Relaxed structures: ZrO2

In ZrO2, one O atom in 16 was replaced by N or Cl. All runs used one cell of 24 atoms, in which the atoms and the lattice relaxed.

N substituting for O in ZrO2 (P42/nmc), 1 in 16, spin-polarized, relaxed in PBEsol (VASP):
24
Lattice="0 7.1842 0 -7.262 0 0 3.631 3.5921 5.1398" pbc="T T T"
Zr 0 3.629 0.035
Zr 0 7.147 0.035
O -5.421 3.633 1.028
O -1.841 3.633 1.028
O -5.421 7.143 1.028
O -1.841 7.143 1.028
O -3.631 1.796 1.473
O 0 5.388 1.526
N 0 1.796 1.578
O -3.631 5.388 1.573
Zr -5.41 1.796 2.543
Zr -1.852 1.796 2.543
Zr -1.811 5.388 2.574
Zr 1.811 5.388 2.574
O -1.834 3.594 3.61
O 1.834 3.594 3.61
O -1.834 7.183 3.61
O 1.834 7.183 3.61
O 0 5.388 4.069
O -3.631 8.98 4.082
O 0 8.98 4.064
O -3.631 5.388 4.211
Zr 0 3.594 5.122
Zr 0 7.182 5.122

Cl substituting for O in ZrO2 (P42/nmc), 1 in 16, spin-polarized, relaxed in PBEsol (VASP):
24
Lattice="0 7.2949 0 -7.277 0 0 3.6385 3.6474 5.3971" pbc="T T T"
O -5.449 3.758 0.968
O -1.827 3.758 0.968
O -5.449 7.184 0.968
O -1.827 7.184 0.968
O -3.638 1.824 1.501
O 0 5.471 1.637
Cl 0 1.824 1.744
O -3.638 5.471 1.753
Zr -5.475 5.471 2.633
Zr -1.802 5.471 2.633
Zr -5.16 9.119 2.911
Zr -2.117 9.119 2.911
O -1.908 3.679 3.723
O 1.908 3.679 3.723
O -1.908 7.263 3.723
O 1.908 7.263 3.723
O 0 5.471 4.291
O -3.638 9.119 4.403
O 0 9.119 4.444
O -3.638 5.471 4.461
Zr -3.638 3.642 5.359
Zr 0 3.659 5.378
Zr -3.638 7.3 5.359
Zr 0 7.283 5.378
